Relaxed structures: Ba2PdO3

One point defect at a time was put into Ba2PdO3: O vacancy (next to 2 Pd); Pd vacancy; O interstitial. The perfect cell has 30 atoms. Its lattice was held, and the atoms relaxed.

A neutral O vacancy (next to 2 Pd) in Ba2PdO3 (Immm), 30-atom cell, relaxed in PBE:
{"group": "C2/m", "cell": {"a": 12.336, "b": 13.369, "c": 8.782, "beta": 132.34}, "sites": [["Ba", "4h", 0, 0.357, 0.5], ["Ba", "8j", 0.1023, 0.149, 0.8961], ["Ba", "8j", 0.1988, 0.3553, 0.3038], ["O", "4h", 0, 0.156, 0.5], ["O", "4i", 0.0984, 0.5, 0.4015], ["O", "4i", 0.2063, 0, 0.791], ["O", "8j", 0.1005, 0.3446, 0.8978], ["O", "8j", 0.1856, 0.1557, 0.2782], ["Pd", "2c", 0, 0, 0.5], ["Pd", "4i", 0.1014, 0.5, 0.8979], ["Pd", "4i", 0.1822, 0, 0.2725]]}

A neutral Pd vacancy in Ba2PdO3 (Immm), 30-atom cell, relaxed in PBE:
{"group": "C2/m", "cell": {"a": 12.336, "b": 13.369, "c": 8.782, "beta": 132.34}, "sites": [["Ba", "4g", 0, 0.3622, 0], ["Ba", "8j", 0.0946, 0.1461, 0.3833], ["Ba", "8j", 0.2136, 0.3533, 0.8032], ["O", "2c", 0, 0, 0.5], ["O", "4g", 0, 0.181, 0], ["O", "4i", 0.1237, 0.5, 0.9004], ["O", "4i", 0.2182, 0, 0.3336], ["O", "8j", 0.0943, 0.3466, 0.3938], ["O", "8j", 0.196, 0.1525, 0.7958], ["Pd", "4i", 0.0897, 0.5, 0.3882], ["Pd", "4i", 0.1959, 0, 0.797]]}

A neutral O interstitial in Ba2PdO3 (Immm), 30-atom cell, relaxed in PBE:
31
Lattice="7.7485 -4.1341 0 5.8113 2.0671 -6.6847 5.8113 2.0671 6.6847" pbc="T T T"
Ba 11.554 0.044 -4.792
Ba 7.658 -0.033 -4.711
O 13.464 -2.053 -4.604
O 3.692 -0.012 -2.07
O 7.773 0.003 -2.069
O 11.505 0.004 -2.082
O 15.421 -0.005 -2.056
Ba 9.643 -2.069 -2.003
Ba 9.661 2.099 -1.98
Ba 5.763 2.022 -1.891
O 7.902 -2.08 0
O 11.571 -2.044 0
Pd 3.671 -0.003 0
O 5.751 -0.019 0
Pd 7.797 -0.002 0
Pd 11.445 0.014 0
Pd 15.427 -0.008 0
Pd 19.295 0.005 0
O 7.929 2.075 0
O 11.656 2.075 0
O 15.226 2.05 0
Ba 5.763 2.022 1.891
Ba 9.643 -2.069 2.003
Ba 9.661 2.099 1.98
O 3.692 -0.012 2.07
O 7.773 0.003 2.069
O 11.505 0.004 2.082
O 15.421 -0.005 2.056
O 13.464 -2.053 4.604
Ba 7.658 -0.033 4.711
Ba 11.554 0.044 4.792
